Relaxed structures: BaCr2As2

In BaCr2As2, one Cr atom in 10 was replaced by Ti or Mn. All runs used one cell of 25 atoms, in which the atoms and the lattice relaxed.

Mn substituting for Cr in BaCr2As2 (I4/mmm), 1 in 10, spin-polarized, not the ground state, relaxed in PBEsol:
{"group": "I-4", "cell": {"a": 8.818, "c": 13.077}, "sites": [["As", "4e", 0, 0, 0.3549], ["As", "8g", 0.0997, 0.6995, 0.1444], ["As", "8g", 0.101, 0.7004, 0.8551], ["Ba", "2a", 0, 0, 0], ["Ba", "8g", 0.0997, 0.6999, 0.4997], ["Cr", "2d", 0, 0.5, 0.75], ["Cr", "8g", 0.0994, 0.2017, 0.2501], ["Cr", "8g", 0.1001, 0.1996, 0.7507], ["Mn", "2c", 0, 0.5, 0.25]]}
